Crystal record: GaB3SbAs3 (R3m)

This crystal was modelled from GaP (F-43m) by replacing 75% of the Ga by B in an ordered pattern, then rearranging the B and Ga atoms into a pattern of space group P-42m, then replacing 25% of the P by Sb in an ordered pattern, then replacing P by As.

Method
PBEsol: plane-wave DFT (VASP), gave the structure
HSE03: hybrid DFT (VASP), at the PBEsol geometry
PET-OMat-S: machine-learned potential, relaxed for itself

Computing times, on virtual CPUs of a shared server
Method | k-points | One run
PBEsol (VASP) | 5×5×5 | 46 s on 1 CPU
r2SCAN+rVV10 (VASP) | 5×5×5 | 3.1 min on 1 CPU
HSE03 (VASP) | 3×3×3 | 5.2 min on 1 CPU
PET-OMat-S | n/a | under 1 s on 1 CPU
One run is the wall time to compute the 8-atom cell from scratch, at fixed geometry with those k-points, plus any analysis of its bands, orbitals and charges, which differs between methods.

The HSE03 k-mesh misses a band edge, which was reached by a step of 0.14 eV along the PBEsol bands. A review of the runs doubts the band gap from HSE03 (VASP), as the step to a band edge, which was taken from another method's bands, may not hold here.

Structure
The crystal is trigonal (R3m). Its primitive cell in extended XYZ format, in Å:
8
Lattice="5.1257 0.0079 0.0079 0.0079 5.1257 -0.0079 0.0079 -0.0079 5.1257" pbc="T T T"
Sb 3.789 3.912 3.912
As 1.366 3.952 1.201
As 3.741 1.209 1.209
As 1.366 1.201 3.952
B 0.042 0.045 0.045
B 2.522 0.045 2.525
B 2.522 2.525 0.045
Ga 0.078 2.489 2.489

Ga has 3 As at 2.34 and 1 Sb at 2.45 Å; B has 3 As at 2.14 to 2.17 and 1 Sb at 2.26 Å.

Properties
Property | PBEsol | HSE03 | PET-OMat-S
Band gap (eV) | 0.12 | 0.25 | n/a
Formation energy (eV/atom) | 0.190 | n/a | 0.202
Volume per atom (Å³) | 16.83 | n/a | 17.44
Bulk modulus (GPa) | n/a | n/a | 95

Stability
At 0 K, PET-OMat-S finds no imaginary vibration in a supercell of 64 atoms. In PBEsol it is unstable against its elements.